Relaxed structures: In4Sb3P

One point defect at a time was put into In4Sb3P: In-on-Sb antisite; In vacancy. The perfect cell has 32 atoms. Its lattice was held, and the atoms relaxed.

A neutral In-on-Sb antisite in In4Sb3P (P-43m), 32-atom cell, relaxed in r2SCAN (VASP):
{"group": "I-42m", "cell": {"a": 12.785, "c": 12.785}, "sites": [["In", "2a", 0, 0, 0], ["In", "8i", 0.1288, 0.1288, 0.6222], ["In", "8i", 0.1349, 0.1349, 0.1051], ["In", "16j", 0.13, 0.367, 0.3799], ["P", "8i", 0.2439, 0.2439, 0.4982], ["Sb", "2b", 0, 0, 0.5], ["Sb", "4c", 0, 0.5, 0], ["Sb", "16j", 0.0015, 0.2476, 0.2451]]}

A neutral In-on-Sb antisite in In4Sb3P (P-43m), 32-atom cell, relaxed in PBEsol (VASP):
{"group": "I-42m", "cell": {"a": 12.721, "c": 12.721}, "sites": [["In", "2a", 0, 0, 0], ["In", "8i", 0.1293, 0.1293, 0.6218], ["In", "8i", 0.1346, 0.1346, 0.1067], ["In", "16j", 0.1306, 0.3673, 0.3805], ["P", "8i", 0.2447, 0.2447, 0.4981], ["Sb", "2b", 0, 0, 0.5], ["Sb", "4c", 0, 0.5, 0], ["Sb", "16j", 0.0014, 0.2479, 0.2456]]}

A neutral In vacancy in In4Sb3P (P-43m), 32-atom cell, spin-polarized, relaxed in r2SCAN (VASP):
{"group": "R3m", "cell": {"a": 18.081, "c": 11.072}, "sites": [["In", "9b", 0.0762, 0.1524, 0.672], ["In", "9b", 0.1668, 0.3337, 0.3205], ["In", "9b", 0.1775, 0.0888, 0.3281], ["In", "18c", 0.0056, 0.2452, 0.0104], ["P", "3a", 0, 0, 0.7592], ["P", "9b", 0.0012, 0.5006, 0.7484], ["Sb", "9b", 0.0829, 0.1658, 0.4147], ["Sb", "9b", 0.1378, 0.0689, 0.077], ["Sb", "18c", 0.0025, 0.2512, 0.7515]]}

A neutral In vacancy in In4Sb3P (P-43m), 32-atom cell, spin-polarized, relaxed in PBEsol (VASP):
{"group": "R3m", "cell": {"a": 17.991, "c": 11.017}, "sites": [["In", "9b", 0.0758, 0.1517, 0.6731], ["In", "9b", 0.1669, 0.3338, 0.3202], ["In", "9b", 0.1772, 0.0886, 0.3265], ["In", "18c", 0.0054, 0.244, 0.0106], ["P", "3a", 0, 0, 0.7658], ["P", "9b", 0.0012, 0.5006, 0.7478], ["Sb", "9b", 0.0827, 0.1654, 0.4153], ["Sb", "9b", 0.1331, 0.0666, 0.0753], ["Sb", "18c", 0.0029, 0.2517, 0.7516]]}
